Computed properties of Ba3GeS5 (P-43m)

This crystal was modelled from Ba3GeO5 (P-43m) by replacing O by S.

We optimised the atoms and lattice with plane-wave r2SCAN in our DFT code, keeping the symmetry. We then ran the hybrid HSE06 (VASP) on the result. For comparison we relaxed it with PBEsol (our DFT code) and the machine-learned potential MACE-MPA-0.

Computing times, on virtual CPUs of a shared AMD EPYC server
Method | k-points | One run
r2SCAN (our DFT code) | 5×5×5 | 40 s on 1 CPU
PBEsol (our DFT code) | 5×5×5 | 23 s on 1 CPU
r2SCAN+D3(BJ) (our DFT code) | 5×5×5 | 62 s on 2 CPUs
mBEEF (VASP) | 5×5×5 | not given
DD-RSH-CAM (our DFT code) | 3×3×3 | 95 s on 1 CPU
HSE06 (VASP) | 3×3×3 | not given
MACE-MPA-0 | n/a | under 1 s on 1 CPU
One run is the wall time to compute the 9-atom cell from scratch, at fixed geometry with those k-points, plus any analysis of its bands, orbitals and charges, which differs between methods. One run of DD-RSH-CAM (our DFT code) leaves out the run for its permittivity. Semilocal runs correct the energies, forces and stresses of HSE06 (VASP) for a coarse k-mesh, and a single run's time leaves them out.

The formation energy's elemental references include the S8 molecule. The HSE06 k-mesh is coarse, which can put its gap about 0.05 eV off.

The crystal is cubic (P-43m). Its primitive cell in POSCAR format:
Ba3GeS5
1.0
6.6253 0 0
0 6.6253 0
0 0 6.6253
S Ge Ba
5 1 3
Direct
0.5 0.5 0.5
0.1928 0.1928 0.1928
0.1928 0.8072 0.8072
0.8072 0.8072 0.1928
0.8072 0.1928 0.8072
0 0 0
0 0.5 0.5
0.5 0 0.5
0.5 0.5 0

Ba has 6 S at 3.15 to 3.31 Å; Ge has 4 S at 2.21 Å.

At 0 K, r2SCAN finds no imaginary vibration at the zone centre, though MACE-MPA-0 finds it unstable, with imaginary vibration in a supercell of 72 atoms (down to 32i cm⁻¹).

Property | r2SCAN | HSE06 | PBEsol | MACE-MPA-0
Band gap (eV) | 2.84 | 3.49 | 2.37 | n/a
Formation energy (eV/atom) | −1.799 | n/a | −1.581 | −1.523
Volume per atom (Å³) | 32.31 | n/a | 31.08 | 32.57
Mean static permittivity | 9.6 | n/a | 10.2 | n/a
Bulk modulus (GPa) | n/a | n/a | 43 | 41
Harmonic-mean electron mass (m_e) | 0.661 | 0.641 | 0.663 | n/a
Harmonic-mean hole mass (m_e) | 1.01 | 0.97 | 0.88 | n/a

In r2SCAN the gap is direct; the valence edge is mainly S p; the conduction edge is mainly Ba d, S p and Ge s.